Relaxed structures: BaFe2S3

Films of BaFe2S3 with (110) faces were cut to different thicknesses. Each has the bulk's composition, and bare surfaces. The in-plane lattice was held at the bulk's, and all atoms relaxed.

BaFe2S3 (Cmcm), relaxed in PBEsol (GPAW):
{"group": "Cmcm", "cell": {"a": 8.589, "b": 10.368, "c": 5.12}, "sites": [["Ba", "4c", 0, 0.3204, 0.25], ["Fe", "8e", 0.1463, 0, 0], ["S", "4c", 0, 0.1145, 0.75], ["S", "8g", 0.2064, 0.388, 0.75]]}

The (110) surface of BaFe2S3 (Cmcm), 6.6 Å film, relaxed in PBEsol (GPAW) (doubtful):
12
Lattice="5.1204 0 0 0 6.7317 0 0 0 18.3647" pbc="T T F"
S 3.84 4.772 6.489
Ba 3.84 1.348 7.353
S 1.28 2.975 7.903
Fe 2.561 4.681 8.198
Fe 5.119 4.681 8.198
S 1.28 6.393 8.432
S 3.84 4.563 9.932
Fe 0.001 6.275 10.167
Fe 2.559 6.275 10.167
S 3.84 1.25 10.462
Ba 1.28 2.877 11.012
S 1.28 6.184 11.876

The (110) surface of BaFe2S3 (Cmcm), 13.2 Å film, relaxed in PBEsol (GPAW) (doubtful):
24
Lattice="5.1204 0 0 0 6.7317 0 0 0 24.9798" pbc="T T F"
S 3.84 4.797 6.464
Ba 3.84 1.352 7.358
S 1.28 2.962 7.978
Fe 2.566 4.669 8.171
Fe 5.114 4.669 8.171
S 1.28 6.378 8.408
S 3.84 4.546 9.902
Fe 2.563 6.262 10.14
Fe 5.117 6.262 10.14
S 3.84 1.232 10.442
Ba 1.28 2.93 11.298
S 1.28 6.155 11.853
S 3.84 3.547 13.127
Ba 3.84 0.041 13.682
S 1.28 1.739 14.537
Fe 0.003 3.441 14.84
Fe 2.557 3.441 14.84
S 1.28 5.156 15.077
S 3.84 3.325 16.572
Fe 0.006 5.033 16.809
Fe 2.554 5.033 16.809
S 3.84 0.009 17.001
Ba 1.28 1.619 17.622
S 1.28 4.906 18.516

The (110) surface of BaFe2S3 (Cmcm), 19.8 Å film, relaxed in PBEsol (GPAW) (doubtful):
36
Lattice="5.1204 0 0 0 6.7317 0 0 0 31.5949" pbc="T T F"
S 3.84 4.789 6.46
Ba 3.84 1.353 7.354
S 1.28 2.961 7.974
Fe 2.566 4.667 8.167
Fe 5.114 4.667 8.167
S 1.28 6.377 8.399
S 3.84 4.547 9.899
Fe 2.563 6.262 10.13
Fe 5.118 6.262 10.13
S 3.84 1.234 10.438
Ba 1.28 2.93 11.296
S 1.28 6.182 11.847
S 3.84 3.532 13.115
Ba 3.84 0.05 13.672
S 1.28 1.721 14.602
Fe 0 3.422 14.827
Fe 2.56 3.422 14.827
S 1.28 5.138 15.042
S 3.84 3.311 16.553
Fe 0 5.027 16.768
Fe 2.56 5.027 16.768
S 3.84 6.728 16.993
Ba 1.28 1.667 17.923
S 1.28 4.917 18.48
S 3.84 2.267 19.748
Ba 3.84 5.519 20.299
S 1.28 0.484 21.157
Fe 0.003 2.187 21.465
Fe 2.557 2.187 21.465
S 1.28 3.902 21.696
S 3.84 2.072 23.196
Fe 0.006 3.782 23.428
Fe 2.554 3.782 23.428
S 3.84 5.489 23.621
Ba 1.28 0.365 24.241
S 1.28 3.66 25.135
